Relaxed structures: HfMoO4

In HfMoO4, one Mo atom in 4 was replaced by Cr, Sb or Bi. All runs used one cell of 24 atoms, in which the atoms and the lattice relaxed.

HfMoO4 (I41/amd), spin-polarized, relaxed in r2SCAN:
{"group": "I4_1/amd", "origin": 2, "cell": {"a": 4.994, "c": 9.993}, "sites": [["Hf", "4b", 0, 0.25, 0.375], ["Mo", "4a", 0, 0.25, 0.875], ["O", "16f", 0.2451, 0, 0]]}

HfMoO4 (I41/amd), spin-polarized, relaxed in PBEsol:
{"group": "I4_1/amd", "origin": 2, "cell": {"a": 4.972, "c": 9.952}, "sites": [["Hf", "4a", 0, 0.25, 0.875], ["Mo", "4b", 0, 0.25, 0.375], ["O", "16f", 0.244, 0, 0.5]]}

HfMoO4 (I41/amd), spin-polarized, relaxed in r2SCAN+rVV10:
{"group": "I4_1/amd", "origin": 2, "cell": {"a": 4.983, "c": 9.971}, "sites": [["Hf", "4a", 0, 0.25, 0.875], ["Mo", "4b", 0, 0.25, 0.375], ["O", "16f", 0.245, 0, 0.5]]}

Cr substituting for Mo in HfMoO4 (I41/amd), 1 in 4, spin-polarized, relaxed in r2SCAN:
{"group": "C222", "cell": {"a": 7.033, "b": 9.941, "c": 7.025}, "sites": [["Cr", "2a", 0, 0, 0], ["Hf", "2b", 0, 0.5, 0], ["Hf", "2d", 0, 0, 0.5], ["Hf", "4k", 0.25, 0.25, 0.7519], ["Mo", "2c", 0, 0.5, 0.5], ["Mo", "4k", 0.25, 0.25, 0.2462], ["O", "8l", 0.0026, 0.3746, 0.2519], ["O", "8l", 0.0032, 0.1236, 0.2431], ["O", "8l", 0.2451, 0.1237, 0.0028], ["O", "8l", 0.2482, 0.3747, 0.4971]]}

Cr substituting for Mo in HfMoO4 (I41/amd), 1 in 4, spin-polarized, relaxed in PBEsol:
{"group": "C222", "cell": {"a": 7.007, "b": 9.902, "c": 6.993}, "sites": [["Cr", "2a", 0, 0, 0], ["Hf", "2b", 0, 0.5, 0], ["Hf", "2d", 0, 0, 0.5], ["Hf", "4k", 0.25, 0.25, 0.7523], ["Mo", "2c", 0, 0.5, 0.5], ["Mo", "4k", 0.25, 0.25, 0.2458], ["O", "8l", 0.0034, 0.3747, 0.2531], ["O", "8l", 0.0039, 0.1243, 0.2433], ["O", "8l", 0.2461, 0.1242, 0.0036], ["O", "8l", 0.2473, 0.3747, 0.4964]]}

Cr substituting for Mo in HfMoO4 (I41/amd), 1 in 4, spin-polarized, relaxed in r2SCAN+rVV10:
{"group": "C222", "cell": {"a": 7.015, "b": 9.917, "c": 7.01}, "sites": [["Cr", "2a", 0, 0, 0], ["Hf", "2b", 0, 0.5, 0], ["Hf", "2d", 0, 0, 0.5], ["Hf", "4k", 0.25, 0.25, 0.752], ["Mo", "2c", 0, 0.5, 0.5], ["Mo", "4k", 0.25, 0.25, 0.2462], ["O", "8l", 0.0027, 0.3746, 0.2518], ["O", "8l", 0.0032, 0.1236, 0.2432], ["O", "8l", 0.2447, 0.1235, 0.0028], ["O", "8l", 0.2481, 0.3746, 0.497]]}

Sb substituting for Mo in HfMoO4 (I41/amd), 1 in 4, spin-polarized, relaxed in r2SCAN:
{"group": "C222", "cell": {"a": 7.104, "b": 10.067, "c": 7.109}, "sites": [["Hf", "2b", 0, 0.5, 0], ["Hf", "2d", 0, 0, 0.5], ["Hf", "4k", 0.25, 0.25, 0.7434], ["Mo", "2c", 0, 0.5, 0.5], ["Mo", "4k", 0.25, 0.25, 0.2484], ["O", "8l", 0.0018, 0.3763, 0.2538], ["O", "8l", 0.004, 0.1291, 0.2551], ["O", "8l", 0.2454, 0.3716, 0.0041], ["O", "8l", 0.2459, 0.3757, 0.4976], ["Sb", "2a", 0, 0, 0]]}

Sb substituting for Mo in HfMoO4 (I41/amd), 1 in 4, spin-polarized, relaxed in PBEsol:
{"group": "C222", "cell": {"a": 7.084, "b": 10.046, "c": 7.082}, "sites": [["Hf", "2b", 0, 0.5, 0], ["Hf", "2d", 0, 0, 0.5], ["Hf", "4k", 0.25, 0.25, 0.7429], ["Mo", "2c", 0, 0.5, 0.5], ["Mo", "4k", 0.25, 0.25, 0.2481], ["O", "8l", 0.0026, 0.3769, 0.2553], ["O", "8l", 0.0052, 0.1311, 0.2578], ["O", "8l", 0.2424, 0.37, 0.0054], ["O", "8l", 0.2442, 0.376, 0.497], ["Sb", "2a", 0, 0, 0]]}

Sb substituting for Mo in HfMoO4 (I41/amd), 1 in 4, spin-polarized, relaxed in r2SCAN+rVV10:
{"group": "C222", "cell": {"a": 7.087, "b": 10.044, "c": 7.092}, "sites": [["Hf", "2b", 0, 0.5, 0], ["Hf", "2d", 0, 0, 0.5], ["Hf", "4k", 0.25, 0.25, 0.7437], ["Mo", "2c", 0, 0.5, 0.5], ["Mo", "4k", 0.25, 0.25, 0.2485], ["O", "8l", 0.0018, 0.3763, 0.2537], ["O", "8l", 0.004, 0.129, 0.2549], ["O", "8l", 0.2456, 0.3717, 0.0039], ["O", "8l", 0.2459, 0.3757, 0.4975], ["Sb", "2a", 0, 0, 0]]}

Bi substituting for Mo in HfMoO4 (I41/amd), 1 in 4, spin-polarized, relaxed in r2SCAN:
{"group": "C222", "cell": {"a": 7.161, "b": 10.132, "c": 7.136}, "sites": [["Bi", "2a", 0, 0, 0], ["Hf", "2b", 0, 0.5, 0], ["Hf", "2d", 0, 0, 0.5], ["Hf", "4k", 0.25, 0.25, 0.7443], ["Mo", "2c", 0, 0.5, 0.5], ["Mo", "4k", 0.25, 0.25, 0.2512], ["O", "8l", 0.0029, 0.3779, 0.2584], ["O", "8l", 0.004, 0.1345, 0.2658], ["O", "8l", 0.2337, 0.3672, 0.0046], ["O", "8l", 0.2419, 0.3766, 0.4979]]}

Bi substituting for Mo in HfMoO4 (I41/amd), 1 in 4, spin-polarized, relaxed in PBEsol:
{"group": "C222", "cell": {"a": 7.138, "b": 10.1, "c": 7.104}, "sites": [["Bi", "2a", 0, 0, 0], ["Hf", "2b", 0, 0.5, 0], ["Hf", "2d", 0, 0, 0.5], ["Hf", "4k", 0.25, 0.25, 0.7448], ["Mo", "2c", 0, 0.5, 0.5], ["Mo", "4k", 0.25, 0.25, 0.2519], ["O", "8l", 0.0039, 0.3781, 0.2596], ["O", "8l", 0.0044, 0.1353, 0.2667], ["O", "8l", 0.2326, 0.3666, 0.005], ["O", "8l", 0.241, 0.377, 0.4972]]}

Bi substituting for Mo in HfMoO4 (I41/amd), 1 in 4, spin-polarized, relaxed in r2SCAN+rVV10:
{"group": "C222", "cell": {"a": 7.143, "b": 10.108, "c": 7.12}, "sites": [["Bi", "2a", 0, 0, 0], ["Hf", "2b", 0, 0.5, 0], ["Hf", "2d", 0, 0, 0.5], ["Hf", "4k", 0.25, 0.25, 0.7443], ["Mo", "2c", 0, 0.5, 0.5], ["Mo", "4k", 0.25, 0.25, 0.2512], ["O", "8l", 0.0029, 0.3778, 0.2581], ["O", "8l", 0.0041, 0.1344, 0.2655], ["O", "8l", 0.2341, 0.3672, 0.0047], ["O", "8l", 0.242, 0.3766, 0.4978]]}
